Relaxed structures: Cd2Zn2S3Se

The amount of Sb in Cd2Zn2S3Se was varied, by putting it in place of one S atom (site 2 of 3) in cells of 32 and 16 atoms. In each cell the atoms and the lattice relaxed.

Sb substituting for S (site 2 of 3) in Cd2Zn2S3Se (Pm), 8.33% Sb, relaxed in r2SCAN (VASP):
32
Lattice="4.624 0 6.5955 -7.0316 8.1233 0.0675 -7.0316 -8.1233 0.0675" pbc="T T T"
Cd -10.53 -2.024 0.13
Cd -3.536 -2.042 0.093
Cd -0.062 0 0.12
Cd -10.53 2.024 0.13
Cd -3.536 2.042 0.093
S -4.7 -4.095 0.997
S -8.153 -2.094 0.957
S -1.206 -2.051 1.039
S -4.702 0 1.003
S -8.153 2.094 0.957
S -1.206 2.051 1.039
S -4.7 4.095 0.997
S -11.713 0 1.111
Zn -4.628 -4.092 3.318
Zn -8.195 -2.177 3.292
Zn -4.662 0 3.325
Zn 2.153 0 3.31
Zn -8.195 2.177 3.292
Zn -4.628 4.092 3.318
Zn -1.331 -2.02 3.359
Zn -1.331 2.02 3.359
S -2.368 -4.039 4.041
S -2.368 4.039 4.041
Se -5.963 -6.052 4.121
Se -5.826 -2.067 4.088
Sb -9.352 0 4.101
S -2.394 0 4.079
Se -5.826 2.067 4.088
Se -5.963 6.052 4.121
Cd -2.403 -4.141 6.593
Cd -2.403 4.141 6.593
Cd -2.427 0 6.658

Sb substituting for S (site 2 of 3) in Cd2Zn2S3Se (Pm), 8.33% Sb, relaxed in PBEsol (VASP):
32
Lattice="4.5927 0 6.5411 -6.9883 8.0657 0.07 -6.9883 -8.0657 0.07" pbc="T T T"
Cd -10.468 -2.009 0.138
Cd -3.514 -2.026 0.09
Cd -0.06 0 0.119
Cd -10.468 2.009 0.138
Cd -3.514 2.026 0.09
S -8.104 -2.077 0.948
S -8.104 2.077 0.948
S -4.671 -4.063 0.989
S -1.198 -2.036 1.024
S -4.671 0 0.994
S -1.198 2.036 1.024
S -4.671 4.063 0.989
S -11.642 0 1.101
Zn -4.598 -4.06 3.3
Zn -8.146 -2.163 3.269
Zn -1.331 -2.009 3.332
Zn -4.623 0 3.307
Zn 2.139 0 3.286
Zn -1.331 2.009 3.332
Zn -8.146 2.163 3.269
Zn -4.598 4.06 3.3
S -2.354 -4.016 4.015
S -2.354 4.016 4.015
Se -5.933 -6.006 4.088
Se -5.794 -2.049 4.061
Sb -9.3 0 4.067
S -2.377 0 4.053
Se -5.794 2.049 4.061
Se -5.933 6.006 4.088
Cd -2.389 -4.109 6.546
Cd -2.389 4.109 6.546
Cd -2.413 0 6.61

Sb substituting for S (site 2 of 3) in Cd2Zn2S3Se (Pm), 16.7% Sb, relaxed in r2SCAN (VASP):
16
Lattice="-7.011 4.1356 -0.0541 7.011 4.1356 0.0541 2.2855 -4.1356 -6.6827" pbc="T T T"
Cd -1.209 2.081 -6.678
Cd 5.802 2.055 -6.624
Cd 2.291 4.136 -6.572
S -2.349 0 -5.77
S 1.137 -2.06 -5.718
S 4.634 0 -5.707
S 1.137 2.06 -5.718
Zn 4.712 0 -3.371
Zn 1.102 2.199 -3.383
Zn 4.568 4.136 -3.411
Zn 1.102 6.072 -3.383
Se -3.526 2.071 -2.653
Sb 0.003 0 -2.607
Se 3.485 2.064 -2.599
S -0.032 4.136 -2.62
Cd -0.003 4.136 -0.014

Sb substituting for S (site 2 of 3) in Cd2Zn2S3Se (Pm), 16.7% Sb, relaxed in PBEsol (VASP):
16
Lattice="-6.9595 4.108 -0.0425 6.9595 4.108 0.0425 2.2794 -4.108 -6.6373" pbc="T T T"
Cd 5.773 2.041 -6.582
Cd -1.186 2.067 -6.624
Cd 2.285 4.108 -6.532
S 1.143 -2.048 -5.681
S -2.319 0 -5.728
S 4.612 0 -5.679
S 1.143 2.048 -5.681
Zn 4.683 0 -3.355
Zn 1.096 2.19 -3.36
Zn 4.53 4.108 -3.391
Zn 1.096 6.026 -3.36
Sb 0.01 0 -2.593
Se 3.463 2.047 -2.582
Se -3.497 2.061 -2.624
S -0.029 4.108 -2.592
Cd -0.005 4.108 -0.01
